Au4CuIn (F-43m)

Au4CuIn was modelled from Ni4CuIn (F-43m) by replacing Ni by Au.

Method
PBEsol: plane-wave DFT (Quantum ESPRESSO), gave the structure
MACE-MPA-0: machine-learned potential, relaxed for itself
r2SCAN: meta-GGA DFT (our DFT code), relaxed for itself
LDA: plane-wave DFT (our DFT code), relaxed for itself

Computing times, on virtual CPUs of a shared AMD EPYC server
Method | k-points | One run
PBEsol (Quantum ESPRESSO) | 9×9×9 | not given
LDA (our DFT code) | 9×9×9 | 21 s on 1 CPU
MS-PBEl (VASP) | 9×9×9 | not given
r2SCAN (our DFT code) | 9×9×9 | 22 s on 1 CPU
HSE06 (our DFT code) | 7×7×7 | 53 s on 6 CPUs
MACE-MPA-0 | n/a | under 1 s on 1 CPU
One run is the wall time to compute the 6-atom cell from scratch, at fixed geometry with those k-points, plus any analysis of its bands, orbitals and charges, which differs between methods.

A machine-learned potential finds that this structure, once disturbed, distorts and gains at least 131 meV per atom. The density of states is a broadened average over interpolated bands, and can be 20% or more from the value at the Fermi level itself.

Structure
data_Au4CuIn
_symmetry_space_group_name_H-M 'F-43m'
_symmetry_Int_Tables_number 216
_cell_length_a 7.636
_cell_length_b 7.636
_cell_length_c 7.636
_cell_angle_alpha 90
_cell_angle_beta 90
_cell_angle_gamma 90
loop_
_atom_site_label
_atom_site_fract_x
_atom_site_fract_y
_atom_site_fract_z
Au1 0.1253 0.1253 0.6253
Cu1 0 0 0
In1 0.25 0.25 0.25

Properties
Property | Method and value
Formation energy (eV/atom) | PBEsol gives 0.131, MACE-MPA-0 gives 0.119, r2SCAN gives 0.115, LDA gives 0.157
Volume per atom (Å³) | PBEsol gives 18.55, MACE-MPA-0 gives 19.76, r2SCAN gives 19.13, LDA gives 18.09
Density of states at E_F (states/eV per atom) | PBEsol gives 0.39, r2SCAN gives 0.35, LDA gives 0.40
Highest phonon at Γ (cm⁻¹) | MACE-MPA-0 gives 218, r2SCAN gives 233

It has no band gap in PBEsol. It has none in HSE06 either.

Stability
At 0 K, PBEsol in our DFT code finds it unstable, with imaginary vibration at the zone centre (down to 56i cm⁻¹). In PBEsol it is unstable against its elements.